Crystal record: NaCr4Mn3O12 (Im-3)

The starting structure is that of NaRu4Cu3O12 (Im-3), with Ru replaced by Cr, and Cu replaced by Mn.

VASP relaxed the atoms and the lattice in PBE+U, with PBE PAW potentials (O, Na_pv, Cr_pv, Mn_pv), a 520 eV cutoff, Gaussian smearing of 0.05 eV, U = 3.7 eV on Cr d, U = 3.9 eV on Mn d and 4×4×4 k-points along the computed cell's own vectors. r2SCAN was run once at that geometry, with no U, from the same starting spins. Its potential for Cr has the 3p shell in the core. The spins are collinear and spin–orbit coupling is left out, so no moment has an orbital part. An atom's moment is the part within a sphere round it, so the atoms' moments needn't add up to the cell's. In a test, such moments on V to Ni lay typically 0.2 to 0.4 μB from measured ordered moments. In a test, a search of spin orders like the one below ended with antiparallel spins for three in four known antiferromagnets, and with parallel ones for seven in eight ferromagnets.

Computing times, on virtual CPUs of a shared server
Method | k-points | Work | Runs | Total CPU time
PBE+U (VASP) | 4×4×4 | 1 cell of 20 atoms, relaxed | 5 | 2.1 h
r2SCAN (VASP) | 4×4×4 | 1 cell of 20 atoms, fixed geometry | 1 | 13 min
A total includes any relaxation, mostly from another method's geometry, and further runs for band edges, spin states, other properties or references, whose cells and meshes can differ.

In a metal, r2SCAN tends to overstate moments. The PBE+U formation energy is against the pure elements, each relaxed by the same method but with no U on Cr or Mn. It includes the fitted corrections of Wang et al. (2021) that the Materials Project uses: −0.687 eV for each O, −1.999 eV for each Cr and −1.668 eV for each Mn. In a test on known compounds, such values lay typically 0.05 eV per atom from measured enthalpies, and over 0.18 in one case of ten. It doesn't show whether the crystal is stable against other compounds.

Property | Method and value
Net spin moment of the 20-atom cell | PBE+U gives 22.00 μB, r2SCAN gives 21.99 μB
Formation energy | PBE+U gives −2.108 eV/atom
Volume | PBE+U gives 10.26 Å³ per atom

In PBE+U the state given has parallel spins, and no gap or one of under 0.1 eV. Its spins started with sizes of 4 μB on Cr and 5 μB on Mn. The crystal was first relaxed from a start with parallel spins, and two other patterns of signs were then tried at that geometry. The first state is the one given. The nearest other had antiparallel spins that don't cancel, with a net moment of 2.00 μB for this cell, and lay 50 meV per atom of Cr or Mn above it. An order that wasn't tried may lie lower. The relaxation kept the symmetry of the atoms and their starting spins. Any distortions of under 0.02 Å were then averaged out.

The crystal is cubic, Im-3 (No. 204), with a = 7.431 Å. These and the sites are of the conventional cell, and the computed one has 20 atoms.

Element | Site | Position | Spin moment in PBE+U (μB) | Spin moment in r2SCAN (μB)
O | 24g | 0, 0.3131, 0.1813 | −0.11 | −0.04
Na | 2a | 0, 0, 0 | 0.00 | 0.00
Cr | 8c | 1/4, 1/4, 1/4 | 2.72 | 2.58
Mn | 6b | 0, 0, 1/2 | 3.94 | 3.82